Relaxed structures: CdSn2ZnO4

In CdSn2ZnO4 at 3 GPa, every Sn atom was replaced by Ge or Pb. Each began in the structure of CdSn2ZnO4, and the atoms and the lattice relaxed at 3 GPa within its symmetry.

CdSn2ZnO4 (P4mm), at 3 GPa, relaxed in rev-vdW-DF2 (VASP):
{"group": "P4mm", "cell": {"a": 3.955, "c": 15.49}, "sites": [["Cd", "1a", 0, 0, 0.5769], ["Cd", "1b", 0.5, 0.5, 0.4599], ["O", "2c", 0, 0.5, 0.0057], ["O", "2c", 0, 0.5, 0.2604], ["O", "2c", 0, 0.5, 0.5178], ["O", "2c", 0, 0.5, 0.7179], ["Sn", "1a", 0, 0, 0.334], ["Sn", "1a", 0, 0, 0.79], ["Sn", "1b", 0.5, 0.5, 0.1881], ["Sn", "1b", 0.5, 0.5, 0.9354], ["Zn", "1a", 0, 0, 0.0336], ["Zn", "1b", 0.5, 0.5, 0.6787]]}

CdGe2ZnO4 (P4mm), at 3 GPa, relaxed in rev-vdW-DF2 (VASP):
{"group": "P4mm", "cell": {"a": 3.889, "c": 14.192}, "sites": [["Cd", "1a", 0, 0, 0.5764], ["Cd", "1b", 0.5, 0.5, 0.442], ["Ge", "1a", 0, 0, 0.3216], ["Ge", "1a", 0, 0, 0.7972], ["Ge", "1b", 0.5, 0.5, 0.1897], ["Ge", "1b", 0.5, 0.5, 0.944], ["O", "2c", 0, 0.5, 0.0083], ["O", "2c", 0, 0.5, 0.2546], ["O", "2c", 0, 0.5, 0.5089], ["O", "2c", 0, 0.5, 0.7296], ["Zn", "1a", 0, 0, 0.0403], ["Zn", "1b", 0.5, 0.5, 0.6859]]}

CdPb2ZnO4 (P4mm), at 3 GPa, relaxed in rev-vdW-DF2 (VASP):
{"group": "P4mm", "cell": {"a": 4.042, "c": 15.422}, "sites": [["Cd", "1a", 0, 0, 0.5717], ["Cd", "1b", 0.5, 0.5, 0.4615], ["O", "2c", 0, 0.5, 0.012], ["O", "2c", 0, 0.5, 0.2614], ["O", "2c", 0, 0.5, 0.5154], ["O", "2c", 0, 0.5, 0.7126], ["Pb", "1a", 0, 0, 0.3386], ["Pb", "1a", 0, 0, 0.7902], ["Pb", "1b", 0.5, 0.5, 0.185], ["Pb", "1b", 0.5, 0.5, 0.9359], ["Zn", "1a", 0, 0, 0.0379], ["Zn", "1b", 0.5, 0.5, 0.6763]]}
